Relaxed structures: Zr2InN

In Zr2InN, every In atom was replaced by Ti or Mo. Each began in the structure of Zr2InN, and the atoms and the lattice relaxed within its symmetry.

Zr2MoN (P63/mmc), unstable to distortion according to a learned potential, relaxed in PBEsol:
{"group": "P6_3/mmc", "cell": {"a": 3.136, "c": 14.606}, "sites": [["Mo", "2d", "1/3", "2/3", 0.75], ["N", "2a", 0, 0, 0], ["Zr", "4f", "1/3", "2/3", 0.0915]]}

Zr2TiN (P63/mmc), held on the lattice of Zr2InN, relaxed in r2SCAN:
{"group": "P6_3/mmc", "cell": {"a": 3.292, "c": 14.899}, "sites": [["N", "2a", 0, 0, 0], ["Ti", "2d", "1/3", "2/3", 0.75], ["Zr", "4f", "1/3", "2/3", 0.0869]]}

Zr2TiN (P63/mmc), held on the lattice of Zr2InN, relaxed in PBEsol:
{"group": "P6_3/mmc", "cell": {"a": 3.262, "c": 14.795}, "sites": [["N", "2a", 0, 0, 0], ["Ti", "2d", "1/3", "2/3", 0.75], ["Zr", "4f", "1/3", "2/3", 0.0864]]}
